Relaxed structures: Ta2VO6

In Ta2VO6, one Ta atom in 8 was replaced by Nb, Sb or Bi. All runs used one cell of 36 atoms, in which the atoms and the lattice relaxed.

Ta2VO6 (P42/mnm), spin-polarized, not the ground state, relaxed in r2SCAN0:
{"group": "P4_2/mnm", "cell": {"a": 4.751, "c": 9.15}, "sites": [["O", "4g", 0.1854, 0.1854, 0.5], ["O", "8j", 0.2053, 0.2053, 0.1783], ["Ta", "4e", 0, 0, 0.331], ["V", "2a", 0, 0, 0]]}

Nb substituting for Ta in Ta2VO6 (P42/mnm), 1 in 8, spin-polarized, not the ground state, relaxed in r2SCAN:
36
Lattice="-4.771 4.771 0 -4.7729 -4.7729 0 -0.001 -4.7719 9.099" pbc="T T T"
V -4.773 -4.773 0.031
O -3.288 -3.288 0.001
O -1.485 -1.485 0.001
Ta -7.158 -2.387 1.541
O -5.754 -3.791 1.569
Ta -2.386 -2.386 1.551
O -8.562 -0.983 1.569
O -3.799 -0.973 1.588
O -5.744 0.972 1.588
Nb -4.773 -4.773 2.991
O -3.353 -3.353 2.966
O -6.184 -1.413 2.961
O -1.42 -1.42 2.966
Ta -4.772 -0.001 3.002
O -3.36 1.411 2.961
V -7.158 -2.387 4.549
V -2.386 -2.386 4.543
O -3.867 -5.679 4.559
O -5.679 -3.867 4.559
O -3.871 -0.901 4.552
O -5.672 0.9 4.552
O -6.187 -6.187 6.139
Ta -4.773 -4.773 6.077
O -8.133 -3.362 6.139
O -3.358 -3.358 6.139
O -6.183 -1.412 6.139
Ta -4.772 -0.001 6.095
O -3.799 -5.747 7.508
O -5.747 -3.799 7.508
O -0.969 -3.804 7.52
O -3.804 -0.969 7.52
Ta -7.158 -2.387 7.559
Ta -2.386 -2.386 7.555
O -6.257 -6.257 9.094
V -4.773 -4.773 9.096
O -3.288 -3.288 9.094

Nb substituting for Ta in Ta2VO6 (P42/mnm), 1 in 8, spin-polarized, not the ground state, relaxed in PBEsol:
36
Lattice="-4.7573 4.7573 0 -4.7597 -4.7597 0 -0.0012 -4.7585 8.9669" pbc="T T T"
O -3.3 -3.3 0.003
O -1.46 -1.46 0.003
V -4.76 -4.76 0.053
O -5.74 -3.779 1.485
Ta -7.138 -2.381 1.534
Ta -2.38 -2.38 1.536
O -8.536 -0.983 1.485
O -3.793 -0.967 1.524
O -5.724 0.964 1.524
Nb -4.76 -4.76 2.933
O -3.34 -3.34 2.97
O -6.171 -1.414 2.964
O -1.42 -1.42 2.97
Ta -4.758 -0.001 2.953
O -3.346 1.411 2.964
O -3.818 -5.701 4.498
O -5.701 -3.818 4.498
V -7.138 -2.381 4.483
V -2.38 -2.38 4.476
O -3.838 -0.922 4.488
O -5.679 0.919 4.488
O -6.176 -6.176 6.014
Ta -4.76 -4.76 5.961
O -8.105 -3.348 6.007
O -3.343 -3.343 6.014
O -6.172 -1.414 6.007
Ta -4.758 -0.001 6.015
O -3.797 -5.723 7.439
O -5.723 -3.797 7.439
Ta -7.138 -2.381 7.442
Ta -2.38 -2.38 7.446
O -0.96 -3.8 7.451
O -3.8 -0.96 7.451
O -6.217 -6.217 8.963
V -4.76 -4.76 8.96
O -3.302 -3.302 8.963

Nb substituting for Ta in Ta2VO6 (P42/mnm), 1 in 8, spin-polarized, not the ground state, relaxed in r2SCAN0:
36
Lattice="-4.7511 4.7511 0 -4.7511 -4.7511 0 0 -4.7511 9.1432" pbc="T T T"
V -4.751 -4.751 0.012
O -3.257 -3.257 0
O -6.246 -1.495 -0.001
O -1.494 -1.494 0
O -3.257 1.495 -0.001
Ta -7.127 -2.376 1.545
Ta -2.376 -2.376 1.547
O -5.727 -3.775 1.63
O -8.526 -0.976 1.63
O -3.776 -0.975 1.63
O -5.726 0.975 1.63
O -3.35 -3.35 2.942
O -6.151 -1.4 2.942
O -1.401 -1.401 2.942
O -3.351 1.4 2.942
Nb -4.751 -4.751 3.022
Ta -4.751 0 3.027
O -3.87 -5.632 4.57
O -5.632 -3.87 4.57
V -7.127 -2.376 4.57
V -2.376 -2.376 4.569
O -3.87 -0.881 4.573
O -5.632 0.881 4.573
Ta -4.751 -4.751 6.111
Ta -4.751 0 6.119
O -6.152 -6.152 6.2
O -8.102 -3.351 6.201
O -3.35 -3.35 6.2
O -6.151 -1.4 6.201
O -3.776 -5.726 7.512
O -5.726 -3.776 7.512
O -0.974 -3.777 7.518
O -3.777 -0.974 7.518
Ta -7.127 -2.376 7.598
Ta -2.376 -2.376 7.597
V -4.751 -4.751 9.141

Nb substituting for Ta in Ta2VO6 (P42/mnm), 1 in 8, spin-polarized, not the ground state, relaxed in HSE06:
36
Lattice="-4.7755 4.7755 0 -4.7758 -4.7758 0 -0.0001 -4.7757 9.1255" pbc="T T T"
V -4.776 -4.776 0.019
O -3.276 -3.276 0.001
O -1.499 -1.499 0.001
Ta -7.164 -2.388 1.546
O -5.757 -3.794 1.618
Ta -2.388 -2.388 1.551
O -8.57 -0.982 1.618
O -3.797 -0.979 1.618
O -5.755 0.979 1.618
O -3.367 -3.367 2.946
O -6.184 -1.409 2.944
O -1.409 -1.409 2.946
O -3.367 1.408 2.944
Nb -4.776 -4.776 3.008
Ta -4.776 0 3.016
O -3.888 -5.664 4.56
O -5.664 -3.888 4.56
V -7.164 -2.388 4.561
V -2.388 -2.388 4.558
O -3.888 -0.888 4.565
O -5.664 0.888 4.565
Ta -4.776 -4.776 6.1
Ta -4.776 0 6.112
O -6.185 -6.185 6.179
O -8.143 -3.368 6.18
O -3.366 -3.366 6.179
O -6.184 -1.408 6.18
O -3.796 -5.755 7.504
O -5.755 -3.796 7.504
O -0.977 -3.799 7.515
O -3.799 -0.977 7.515
Ta -7.164 -2.388 7.58
Ta -2.388 -2.388 7.577
O -6.276 -6.276 9.124
V -4.776 -4.776 9.123
O -3.276 -3.276 9.124

Sb substituting for Ta in Ta2VO6 (P42/mnm), 1 in 8, spin-polarized, not the ground state, relaxed in r2SCAN:
36
Lattice="-4.739 4.739 0 -4.7705 -4.7705 0 -0.0158 -4.7547 9.2678" pbc="T T T"
O -5.765 -3.776 1.351
O -8.515 -1.026 1.351
Ta -7.14 -2.401 1.545
Ta -2.385 -2.385 1.576
O -3.815 -0.955 1.591
O -5.694 0.924 1.591
Sb -4.771 -4.771 3.016
O -3.258 -3.258 3.029
O -1.513 -1.513 3.029
O -6.182 -1.443 3.019
Ta -4.755 -0.016 3.048
O -3.327 1.412 3.019
O -3.858 -0.913 4.623
O -5.652 0.881 4.623
V -7.14 -2.401 4.686
V -2.385 -2.385 4.655
O -3.809 -5.732 4.874
O -5.732 -3.809 4.874
Ta -4.771 -4.771 6.194
Ta -4.755 -0.016 6.183
O -6.201 -6.201 6.284
O -8.113 -3.374 6.276
O -3.34 -3.34 6.284
O -6.167 -1.428 6.276
O -0.969 -3.801 7.628
O -3.801 -0.969 7.628
Ta -7.14 -2.401 7.722
Ta -2.385 -2.385 7.706
O -3.811 -5.73 7.757
O -5.73 -3.811 7.757
O -6.235 -6.235 9.234
O -3.306 -3.306 9.234
V -4.755 -0.016 9.197
V -4.771 -4.771 9.26
O -8.058 -3.319 9.251
O -6.222 -1.483 9.251

Sb substituting for Ta in Ta2VO6 (P42/mnm), 1 in 8, spin-polarized, not the ground state, relaxed in PBEsol:
36
Lattice="-4.7345 4.7345 0 -4.7694 -4.7694 0 -0.0174 -4.7519 9.1331" pbc="T T T"
V -4.752 -0.017 0.008
O -5.757 -3.782 1.299
O -8.516 -1.023 1.299
Ta -7.137 -2.402 1.523
Ta -2.385 -2.385 1.546
O -3.808 -0.961 1.545
O -5.696 0.926 1.545
Sb -4.769 -4.769 2.99
O -3.255 -3.255 3.031
O -1.515 -1.515 3.031
O -6.183 -1.449 3.01
Ta -4.752 -0.017 3.003
O -3.321 1.414 3.01
V -7.137 -2.402 4.608
V -2.385 -2.385 4.602
O -3.837 -0.932 4.554
O -5.667 0.897 4.554
O -3.791 -5.748 4.797
O -5.748 -3.791 4.797
Ta -4.769 -4.769 6.126
O -8.106 -3.371 6.147
O -6.167 -1.433 6.147
Ta -4.752 -0.017 6.097
O -6.196 -6.196 6.151
O -3.343 -3.343 6.151
O -0.974 -3.796 7.535
O -3.796 -0.974 7.535
Ta -7.137 -2.402 7.59
Ta -2.385 -2.385 7.591
O -3.813 -5.725 7.668
O -5.725 -3.813 7.668
O -6.22 -6.22 9.101
O -8.063 -3.328 9.121
O -3.319 -3.319 9.101
O -6.21 -1.476 9.121
V -4.752 -0.017 9.054

Sb substituting for Ta in Ta2VO6 (P42/mnm), 1 in 8, spin-polarized, not the ground state, relaxed in r2SCAN0:
36
Lattice="-4.7132 4.7132 0 -4.738 -4.738 0 -0.0124 -4.7256 9.3257" pbc="T T T"
O -5.716 -3.76 1.364
O -8.473 -1.003 1.364
Ta -7.095 -2.381 1.539
Ta -2.369 -2.369 1.575
O -3.803 -0.935 1.576
O -5.648 0.91 1.576
Sb -4.738 -4.738 3.032
O -3.242 -3.242 2.968
O -1.496 -1.496 2.968
O -6.133 -1.42 2.97
O -3.318 1.395 2.97
Ta -4.726 -0.012 3.072
O -3.859 -0.879 4.643
O -5.592 0.854 4.643
V -7.095 -2.381 4.702
V -2.369 -2.369 4.677
O -3.8 -5.676 4.948
O -5.676 -3.8 4.948
Ta -4.738 -4.738 6.222
Ta -4.726 -0.012 6.199
O -6.155 -6.155 6.391
O -8.074 -3.361 6.369
O -3.321 -3.321 6.391
O -6.115 -1.402 6.369
O -0.95 -3.788 7.694
Ta -2.369 -2.369 7.742
O -3.788 -0.95 7.694
O -3.784 -5.692 7.849
O -5.692 -3.784 7.849
Ta -7.095 -2.381 7.764
O -6.19 -6.19 9.304
V -4.738 -4.738 9.317
O -8.016 -3.303 9.294
O -3.286 -3.286 9.304
O -6.173 -1.46 9.294
V -4.726 -0.012 9.258

Bi substituting for Ta in Ta2VO6 (P42/mnm), 1 in 8, spin-polarized, not the ground state, relaxed in r2SCAN:
36
Lattice="-4.7514 4.7514 0 -4.7921 -4.7921 0 -0.0204 -4.7717 9.2916" pbc="T T T"
V -4.772 -0.02 0.001
O -5.812 -3.772 1.282
O -8.524 -1.061 1.282
Ta -7.168 -2.416 1.538
Ta -2.396 -2.396 1.571
O -3.831 -0.961 1.597
O -5.713 0.92 1.597
Bi -4.792 -4.792 3.05
O -3.241 -3.241 3.046
O -1.551 -1.551 3.046
O -6.207 -1.455 3.021
O -3.337 1.415 3.021
Ta -4.772 -0.02 3.053
O -3.875 -0.917 4.631
O -5.669 0.877 4.631
V -7.168 -2.416 4.713
V -2.396 -2.396 4.679
O -3.816 -5.768 4.941
O -5.768 -3.816 4.941
Ta -4.792 -4.792 6.241
Ta -4.772 -0.02 6.198
O -6.228 -6.228 6.304
O -8.148 -3.396 6.305
O -3.356 -3.356 6.304
O -6.188 -1.436 6.305
O -0.976 -3.816 7.632
O -3.816 -0.976 7.632
Ta -7.168 -2.416 7.739
Ta -2.396 -2.396 7.73
O -3.829 -5.756 7.788
O -5.756 -3.829 7.788
O -6.262 -6.262 9.239
O -3.322 -3.322 9.239
V -4.772 -0.02 9.202
O -8.088 -3.336 9.274
O -6.248 -1.496 9.274

Bi substituting for Ta in Ta2VO6 (P42/mnm), 1 in 8, spin-polarized, not the ground state, relaxed in PBEsol:
36
Lattice="-4.7468 4.7468 0 -4.7885 -4.7885 0 -0.0209 -4.7676 9.1584" pbc="T T T"
V -4.768 -0.021 0.016
O -5.803 -3.774 1.231
O -8.52 -1.057 1.231
Ta -7.162 -2.415 1.516
Ta -2.394 -2.394 1.536
O -3.823 -0.965 1.553
O -5.712 0.923 1.553
Bi -4.788 -4.788 3.001
O -3.233 -3.233 3.047
O -1.555 -1.555 3.047
O -6.208 -1.462 3.017
Ta -4.768 -0.021 3.009
O -3.327 1.42 3.017
V -7.162 -2.415 4.638
V -2.394 -2.394 4.632
O -3.853 -0.936 4.565
O -5.683 0.894 4.565
O -3.79 -5.786 4.873
O -5.786 -3.79 4.873
Ta -4.768 -0.021 6.11
O -6.218 -6.218 6.171
Ta -4.788 -4.788 6.167
O -8.137 -3.39 6.178
O -3.359 -3.359 6.171
O -6.187 -1.44 6.178
O -0.982 -3.807 7.537
O -3.807 -0.982 7.537
Ta -7.162 -2.415 7.608
Ta -2.394 -2.394 7.612
O -3.828 -5.749 7.705
O -5.749 -3.828 7.705
O -6.243 -6.243 9.109
O -8.092 -3.346 9.149
O -3.334 -3.334 9.109
O -6.231 -1.484 9.149
V -4.768 -0.021 9.051

Bi substituting for Ta in Ta2VO6 (P42/mnm), 1 in 8, spin-polarized, not the ground state, relaxed in r2SCAN0:
36
Lattice="-4.7253 4.7253 0 -4.758 -4.758 0 -0.0163 -4.7416 9.3409" pbc="T T T"
O -5.763 -3.752 1.298
O -8.478 -1.038 1.298
Ta -7.121 -2.395 1.531
Ta -2.379 -2.379 1.576
O -3.819 -0.939 1.578
O -5.665 0.907 1.578
O -3.227 -3.227 2.987
O -1.531 -1.531 2.987
O -6.156 -1.43 2.973
O -3.328 1.398 2.973
Bi -4.758 -4.758 3.088
Ta -4.742 -0.016 3.076
O -3.875 -0.883 4.648
O -5.609 0.851 4.648
V -7.121 -2.395 4.721
V -2.379 -2.379 4.7
O -3.812 -5.704 4.99
O -5.704 -3.812 4.99
Ta -4.742 -0.016 6.21
Ta -4.758 -4.758 6.269
O -6.177 -6.177 6.407
O -8.104 -3.379 6.386
O -3.339 -3.339 6.407
O -6.137 -1.412 6.386
O -0.957 -3.801 7.692
O -3.801 -0.957 7.692
Ta -7.121 -2.395 7.78
Ta -2.379 -2.379 7.76
O -3.803 -5.713 7.861
O -5.713 -3.803 7.861
O -6.212 -6.212 9.3
V -4.758 -4.758 9.339
O -8.042 -3.317 9.304
O -3.304 -3.304 9.3
O -6.199 -1.474 9.304
V -4.742 -0.016 9.262

Bi substituting for Ta in Ta2VO6 (P42/mnm), 1 in 8, spin-polarized, not the ground state, relaxed in HSE06:
36
Lattice="-4.7494 4.7494 0 -4.7845 -4.7845 0 -0.0176 -4.7669 9.334" pbc="T T T"
O -5.796 -3.773 1.29
O -8.522 -1.047 1.29
Ta -7.159 -2.41 1.532
Ta -2.392 -2.392 1.577
O -3.838 -0.946 1.577
O -5.696 0.911 1.577
O -3.243 -3.243 2.998
O -1.541 -1.541 2.998
O -6.19 -1.441 2.978
O -3.344 1.405 2.978
Bi -4.785 -4.785 3.083
Ta -4.767 -0.018 3.071
O -3.893 -0.891 4.646
O -5.64 0.856 4.646
V -7.159 -2.41 4.723
V -2.392 -2.392 4.702
O -3.83 -5.739 4.983
O -5.739 -3.83 4.983
Ta -4.767 -0.018 6.207
Ta -4.785 -4.785 6.264
O -6.21 -6.21 6.396
O -8.148 -3.398 6.374
O -3.359 -3.359 6.396
O -6.171 -1.421 6.374
O -0.963 -3.821 7.687
Ta -2.392 -2.392 7.749
O -3.821 -0.963 7.687
Ta -7.159 -2.41 7.768
O -3.824 -5.745 7.856
O -5.745 -3.824 7.856
O -6.247 -6.247 9.292
V -4.785 -4.785 9.331
O -8.086 -3.336 9.3
O -3.322 -3.322 9.292
O -6.233 -1.483 9.3
V -4.767 -0.018 9.255
